Relaxed structures: Sc2Pt3CuSi4

One point defect at a time was put into Sc2Pt3CuSi4: Pt vacancy (12-fold site); Si interstitial. The perfect cell has 40 atoms. Its lattice was held, and the atoms relaxed.

Sc2Pt3CuSi4 (P-4m2), relaxed in r2SCAN+SOC:
{"group": "P-4m2", "cell": {"a": 3.89, "c": 10.455}, "sites": [["Cu", "1b", 0.5, 0.5, 0], ["Pt", "1a", 0, 0, 0], ["Pt", "2g", 0, 0.5, 0.6372], ["Sc", "2g", 0, 0.5, 0.2305], ["Si", "1c", 0.5, 0.5, 0.5], ["Si", "1d", 0, 0, 0.5], ["Si", "2g", 0, 0.5, 0.8621]]}

A neutral Pt vacancy (12-fold site) in Sc2Pt3CuSi4 (P-4m2), 40-atom cell, relaxed in r2SCAN:
{"group": "I-4m2", "cell": {"a": 7.78, "c": 20.965}, "sites": [["Cu", "8g", 0.2477, 0.2477, 0], ["Pt", "2b", 0, 0, 0.5], ["Pt", "4f", 0, 0.5, 0.5001], ["Pt", "8i", 0, 0.2492, 0.8179], ["Pt", "8i", 0, 0.2517, 0.3201], ["Sc", "8i", 0, 0.2475, 0.1125], ["Sc", "8i", 0, 0.255, 0.6146], ["Si", "2c", 0, 0.5, 0.25], ["Si", "2d", 0, 0.5, 0.75], ["Si", "4e", 0, 0, 0.2516], ["Si", "8h", 0.2477, 0.2523, 0.25], ["Si", "8i", 0, 0.2413, 0.9329], ["Si", "8i", 0, 0.2489, 0.4322]]}

A neutral Pt vacancy (12-fold site) in Sc2Pt3CuSi4 (P-4m2), 40-atom cell, relaxed in PBEsol:
{"group": "I-4m2", "cell": {"a": 7.691, "c": 21.147}, "sites": [["Cu", "8g", 0.2485, 0.2485, 0], ["Pt", "2b", 0, 0, 0.5], ["Pt", "4f", 0, 0.5, 0.5002], ["Pt", "8i", 0, 0.2501, 0.8195], ["Pt", "8i", 0, 0.2508, 0.3205], ["Sc", "8i", 0, 0.249, 0.1119], ["Sc", "8i", 0, 0.2561, 0.6127], ["Si", "2c", 0, 0.5, 0.25], ["Si", "2d", 0, 0.5, 0.75], ["Si", "4e", 0, 0, 0.2506], ["Si", "8h", 0.2488, 0.2512, 0.25], ["Si", "8i", 0, 0.2366, 0.9336], ["Si", "8i", 0, 0.2488, 0.4316]]}

A neutral Pt vacancy (12-fold site) in Sc2Pt3CuSi4 (P-4m2), 40-atom cell, relaxed in r2SCAN+SOC:
{"group": "I-4m2", "cell": {"a": 7.78, "c": 20.91}, "sites": [["Cu", "8g", 0.2477, 0.2477, 0], ["Pt", "2b", 0, 0, 0.5], ["Pt", "4f", 0, 0.5, 0.5], ["Pt", "8i", 0, 0.2491, 0.8178], ["Pt", "8i", 0, 0.2518, 0.3199], ["Sc", "8i", 0, 0.2477, 0.113], ["Sc", "8i", 0, 0.2549, 0.6149], ["Si", "2c", 0, 0.5, 0.25], ["Si", "2d", 0, 0.5, 0.75], ["Si", "4e", 0, 0, 0.2517], ["Si", "8h", 0.2479, 0.2521, 0.25], ["Si", "8i", 0, 0.2418, 0.9328], ["Si", "8i", 0, 0.249, 0.4321]]}

A neutral Si interstitial in Sc2Pt3CuSi4 (P-4m2), 40-atom cell, relaxed in r2SCAN:
41
Lattice="0 7.7802 0 -7.7802 0 0 3.8901 -3.8901 10.4827" pbc="T T T"
Cu -5.835 1.945 0.038
Si -1.945 -0.294 1.416
Si -5.835 -0.045 1.377
Si -5.835 3.935 1.377
Si -1.945 4.184 1.416
Cu -1.945 1.945 1.828
Sc -3.967 5.835 2.399
Sc 0.076 5.835 2.399
Sc -4.248 1.945 2.617
Sc 0.358 1.945 2.617
Pt -1.945 0.067 3.741
Pt -1.945 3.823 3.741
Pt -5.835 -0.053 3.779
Pt -5.835 3.944 3.779
Si -1.945 5.835 5.104
Si -3.876 0.005 5.201
Si -0.014 0.005 5.201
Si -5.835 1.945 5.238
Si -3.876 3.885 5.201
Si -0.014 3.885 5.201
Si 1.945 -1.945 5.262
Si -1.945 1.945 5.274
Pt -3.837 -1.945 6.6
Pt -0.053 -1.945 6.6
Pt -3.901 1.945 6.655
Pt 0.011 1.945 6.655
Sc 1.945 -0.028 7.955
Sc -1.945 0.063 8.047
Sc -1.945 3.827 8.047
Sc 1.945 3.918 7.955
Si -3.747 -1.945 8.914
Si -0.143 -1.945 8.914
Si -3.869 1.945 9.004
Si -0.022 1.945 9.004
Si 1.945 -1.945 10.095
Cu 1.945 1.945 10.261
Pt 0.048 -3.836 10.442
Pt 3.842 -3.836 10.442
Pt 0.048 -0.055 10.442
Pt 3.842 -0.055 10.442
Cu -1.945 1.945 10.424

A neutral Si interstitial in Sc2Pt3CuSi4 (P-4m2), 40-atom cell, relaxed in PBEsol:
41
Lattice="0 7.6907 0 -7.6907 0 0 3.8453 -3.8453 10.5737" pbc="T T T"
Cu -5.768 1.923 0.047
Si -5.768 -0.042 1.395
Si -5.768 3.887 1.395
Si -1.923 -0.351 1.457
Si -1.923 4.196 1.457
Cu -1.923 1.923 1.717
Sc -3.938 5.768 2.433
Sc 0.093 5.768 2.433
Sc -4.181 1.923 2.649
Sc 0.336 1.923 2.649
Pt -5.768 -0.061 3.794
Pt -1.923 0.098 3.751
Pt -1.923 3.748 3.751
Pt -5.768 3.907 3.794
Si -1.923 5.768 5.1
Si -3.83 0.018 5.248
Si -0.015 0.018 5.248
Si -3.83 3.827 5.248
Si -0.015 3.827 5.248
Si 1.923 -1.923 5.326
Si -5.768 1.923 5.278
Si -1.923 1.923 5.347
Pt -3.767 -1.923 6.657
Pt -0.079 -1.923 6.657
Pt -3.866 1.923 6.754
Pt 0.021 1.923 6.754
Sc 1.923 -0.028 8.025
Sc 1.923 3.874 8.025
Sc -1.923 0.083 8.139
Sc -1.923 3.762 8.139
Si -3.663 -1.923 8.966
Si -0.183 -1.923 8.966
Si -3.818 1.923 9.101
Si -0.027 1.923 9.101
Si 1.923 -1.923 10.086
Cu 1.923 1.923 10.331
Pt 0.072 -3.763 10.549
Pt 3.774 -3.763 10.549
Pt 0.072 -0.082 10.549
Pt 3.774 -0.082 10.549
Cu -1.923 1.923 10.532

A neutral Si interstitial in Sc2Pt3CuSi4 (P-4m2), 40-atom cell, relaxed in r2SCAN+SOC:
41
Lattice="0 7.7804 0 -7.7804 0 0 3.8902 -3.8902 10.4548" pbc="T T T"
Cu -5.835 1.945 0.037
Si -1.945 -0.265 1.402
Si -5.835 -0.052 1.369
Si -5.835 3.943 1.369
Si -1.945 4.155 1.402
Cu -1.945 1.945 1.915
Sc -3.955 5.835 2.387
Sc 0.065 5.835 2.387
Sc -4.265 1.945 2.582
Sc 0.375 1.945 2.582
Pt -1.945 0.047 3.74
Pt -1.945 3.843 3.74
Pt -5.835 -0.055 3.765
Pt -5.835 3.945 3.765
Si -1.945 5.835 5.117
Si 1.945 -1.945 5.247
Si -3.88 -0.004 5.188
Si -0.01 -0.004 5.188
Si -5.835 1.945 5.213
Si -1.945 1.945 5.24
Si -3.88 3.894 5.188
Si -0.01 3.894 5.188
Pt -3.85 -1.945 6.598
Pt -0.041 -1.945 6.598
Pt -3.9 1.945 6.618
Pt 0.01 1.945 6.618
Sc 1.945 -0.032 7.946
Sc 1.945 3.922 7.946
Sc -1.945 0.05 8.008
Sc -1.945 3.84 8.008
Si -3.762 -1.945 8.911
Si -0.128 -1.945 8.911
Si -3.872 1.945 8.958
Si -0.018 1.945 8.958
Si 1.945 -1.945 10.14
Cu 1.945 1.945 10.24
Pt 0.036 -3.859 10.405
Pt 3.854 -3.859 10.405
Pt 0.036 -0.031 10.405
Pt 3.854 -0.031 10.405
Cu -1.945 1.945 10.374
